Relaxed structures: InSb

In InSb, one In atom in 16 was replaced by Li, Se or W. All runs used one cell of 32 atoms, in which the atoms and the lattice relaxed.

InSb (F-43m), relaxed in r2SCAN+D3(BJ)-ATM (our DFT code):
{"group": "F-43m", "cell": {"a": 6.524}, "sites": [["In", "4a", 0, 0, 0], ["Sb", "4d", 0.25, 0.25, 0.75]]}

InSb (F-43m), relaxed in CAM-B3LYP (our DFT code):
{"group": "F-43m", "cell": {"a": 6.524}, "sites": [["In", "4a", 0, 0, 0], ["Sb", "4d", 0.25, 0.25, 0.75]]}

Li substituting for In in InSb (F-43m), 1 in 16, relaxed in r2SCAN (our DFT code):
{"group": "I-43m", "cell": {"a": 13.046}, "sites": [["In", "6b", 0, 0, 0.5], ["In", "24g", 0.0041, 0.248, 0.248], ["Li", "2a", 0, 0, 0], ["Sb", "8c", 0.1191, 0.1191, 0.1191], ["Sb", "24g", 0.1247, 0.1247, 0.6267]]}

Li substituting for In in InSb (F-43m), 1 in 16, relaxed in PBEsol (our DFT code):
{"group": "I-43m", "cell": {"a": 12.959}, "sites": [["In", "6b", 0, 0, 0.5], ["In", "24g", 0.0044, 0.2478, 0.2478], ["Li", "2a", 0, 0, 0], ["Sb", "8c", 0.118, 0.118, 0.118], ["Sb", "24g", 0.1248, 0.1248, 0.6269]]}

Se substituting for In in InSb (F-43m), 1 in 16, relaxed in r2SCAN (our DFT code):
{"group": "I-43m", "cell": {"a": 13.159}, "sites": [["In", "6b", 0, 0, 0.5], ["In", "24g", 0.0021, 0.2505, 0.7495], ["Sb", "8c", 0.1262, 0.1262, 0.1262], ["Sb", "24g", 0.1244, 0.3747, 0.3747], ["Se", "2a", 0, 0, 0]]}

Se substituting for In in InSb (F-43m), 1 in 16, relaxed in PBEsol (our DFT code):
{"group": "I-43m", "cell": {"a": 13.08}, "sites": [["In", "6b", 0, 0, 0.5], ["In", "24g", 0.0022, 0.2503, 0.7497], ["Sb", "8c", 0.1258, 0.1258, 0.1258], ["Sb", "24g", 0.1243, 0.3745, 0.3745], ["Se", "2a", 0, 0, 0]]}

Se substituting for In in InSb (F-43m), 1 in 16, relaxed in HSE06 (VASP):
{"group": "I-43m", "cell": {"a": 13.126}, "sites": [["In", "6b", 0, 0, 0.5], ["In", "24g", 0.0022, 0.2504, 0.7496], ["Sb", "8c", 0.1256, 0.1256, 0.1256], ["Sb", "24g", 0.1244, 0.3746, 0.3746], ["Se", "2a", 0, 0, 0]]}

W substituting for In in InSb (F-43m), 1 in 16, spin-polarized, relaxed in r2SCAN (our DFT code):
{"group": "I-43m", "cell": {"a": 13.082}, "sites": [["In", "6b", 0, 0, 0.5], ["In", "24g", 0.0004, 0.2484, 0.7516], ["Sb", "8c", 0.117, 0.117, 0.117], ["Sb", "24g", 0.1247, 0.3741, 0.3741], ["W", "2a", 0, 0, 0]]}

W substituting for In in InSb (F-43m), 1 in 16, spin-polarized, relaxed in PBEsol (our DFT code):
{"group": "I-43m", "cell": {"a": 13.003}, "sites": [["In", "6b", 0, 0, 0.5], ["In", "24g", 0.0001, 0.2483, 0.7517], ["Sb", "8c", 0.1163, 0.1163, 0.1163], ["Sb", "24g", 0.1248, 0.3741, 0.3741], ["W", "2a", 0, 0, 0]]}

W substituting for In in InSb (F-43m), 1 in 16, spin-polarized, relaxed in r2SCAN+D3(BJ)-ATM (our DFT code):
{"group": "I-43m", "cell": {"a": 13.025}, "sites": [["In", "6b", 0, 0, 0.5], ["In", "24g", 0.0003, 0.2484, 0.7516], ["Sb", "8c", 0.1171, 0.1171, 0.1171], ["Sb", "24g", 0.1247, 0.3741, 0.3741], ["W", "2a", 0, 0, 0]]}
